Relaxed structures: V2W

One point defect at a time was put into V2W: V vacancy; W vacancy; O interstitial. The perfect cell has 27 atoms. Its lattice was held, and the atoms relaxed.

V2W (I4/mmm), relaxed in PBEsol:
{"group": "I4/mmm", "cell": {"a": 3.027, "c": 9.033}, "sites": [["V", "4e", 0, 0, 0.3321], ["W", "2a", 0, 0, 0]]}

V2W (I4/mmm), relaxed in r2SCAN+D3(BJ)-ATM:
{"group": "I4/mmm", "cell": {"a": 3.039, "c": 9.058}, "sites": [["V", "4e", 0, 0, 0.3326], ["W", "2a", 0, 0, 0]]}

A neutral V vacancy in V2W (I4/mmm), 27-atom cell, relaxed in r2SCAN:
{"group": "I4mm", "cell": {"a": 9.146, "c": 9.083}, "sites": [["V", "2a", 0, 0, 0.0023], ["V", "8c", 0.1617, 0.1617, 0.5058], ["V", "8c", 0.169, 0.169, 0.1652], ["V", "8d", 0, 0.3312, 0.9991], ["V", "8d", 0, 0.3383, 0.6668], ["W", "2a", 0, 0, 0.3291], ["W", "8c", 0.1614, 0.1614, 0.8276], ["W", "8d", 0, 0.3314, 0.3363]]}

A neutral V vacancy in V2W (I4/mmm), 27-atom cell, relaxed in PBEsol:
{"group": "I4mm", "cell": {"a": 9.08, "c": 9.033}, "sites": [["V", "2a", 0, 0, 0.0025], ["V", "8c", 0.1624, 0.1624, 0.5058], ["V", "8c", 0.1686, 0.1686, 0.1649], ["V", "8d", 0, 0.3313, 0.9999], ["V", "8d", 0, 0.3376, 0.6661], ["W", "2a", 0, 0, 0.3299], ["W", "8c", 0.1617, 0.1617, 0.8278], ["W", "8d", 0, 0.3317, 0.336]]}

A neutral V vacancy in V2W (I4/mmm), 27-atom cell, relaxed in r2SCAN+D3(BJ)-ATM:
{"group": "I4mm", "cell": {"a": 9.118, "c": 9.058}, "sites": [["V", "2a", 0, 0, 0.0024], ["V", "8c", 0.1616, 0.1616, 0.5062], ["V", "8c", 0.169, 0.169, 0.165], ["V", "8d", 0, 0.3312, 0.9993], ["V", "8d", 0, 0.3382, 0.6665], ["W", "2a", 0, 0, 0.3293], ["W", "8c", 0.1613, 0.1613, 0.8275], ["W", "8d", 0, 0.3314, 0.3363]]}

A neutral W vacancy in V2W (I4/mmm), 27-atom cell, relaxed in r2SCAN:
{"group": "I4/mmm", "cell": {"a": 9.146, "c": 9.083}, "sites": [["V", "4e", 0, 0, 0.3366], ["V", "16m", 0.1614, 0.1614, 0.1622], ["V", "16n", 0, 0.3308, 0.3308], ["W", "8h", 0.1683, 0.1683, 0.5], ["W", "8i", 0, 0.3345, 0]]}

A neutral W vacancy in V2W (I4/mmm), 27-atom cell, relaxed in PBEsol:
{"group": "I4/mmm", "cell": {"a": 9.08, "c": 9.033}, "sites": [["V", "4e", 0, 0, 0.3354], ["V", "16m", 0.1619, 0.1619, 0.1634], ["V", "16n", 0, 0.3314, 0.3306], ["W", "8h", 0.1681, 0.1681, 0.5], ["W", "8i", 0, 0.3338, 0]]}

A neutral W vacancy in V2W (I4/mmm), 27-atom cell, relaxed in r2SCAN+D3(BJ)-ATM:
{"group": "I4/mmm", "cell": {"a": 9.118, "c": 9.058}, "sites": [["V", "4e", 0, 0, 0.3362], ["V", "16m", 0.1611, 0.1611, 0.1623], ["V", "16n", 0, 0.3308, 0.3307], ["W", "8h", 0.1683, 0.1683, 0.5], ["W", "8i", 0, 0.3344, 0]]}

A neutral O interstitial in V2W (I4/mmm), 27-atom cell, relaxed in r2SCAN:
{"group": "I4/mmm", "cell": {"a": 9.146, "c": 9.083}, "sites": [["O", "2b", 0, 0, 0.5], ["V", "4e", 0, 0, 0.2948], ["V", "16m", 0.1697, 0.1697, 0.1658], ["V", "16n", 0, 0.3351, 0.3312], ["W", "2a", 0, 0, 0], ["W", "8h", 0.1671, 0.1671, 0.5], ["W", "8i", 0, 0.333, 0]]}

A neutral O interstitial in V2W (I4/mmm), 27-atom cell, relaxed in PBEsol:
{"group": "I4/mmm", "cell": {"a": 9.08, "c": 9.033}, "sites": [["O", "2b", 0, 0, 0.5], ["V", "4e", 0, 0, 0.2948], ["V", "16m", 0.1696, 0.1696, 0.1665], ["V", "16n", 0, 0.3348, 0.3305], ["W", "2a", 0, 0, 0], ["W", "8h", 0.1674, 0.1674, 0.5], ["W", "8i", 0, 0.3331, 0]]}

A neutral O interstitial in V2W (I4/mmm), 27-atom cell, relaxed in r2SCAN+D3(BJ)-ATM:
{"group": "I4/mmm", "cell": {"a": 9.118, "c": 9.058}, "sites": [["O", "2b", 0, 0, 0.5], ["V", "4e", 0, 0, 0.2946], ["V", "16m", 0.1697, 0.1697, 0.166], ["V", "16n", 0, 0.335, 0.331], ["W", "2a", 0, 0, 0], ["W", "8h", 0.1671, 0.1671, 0.5], ["W", "8i", 0, 0.333, 0]]}
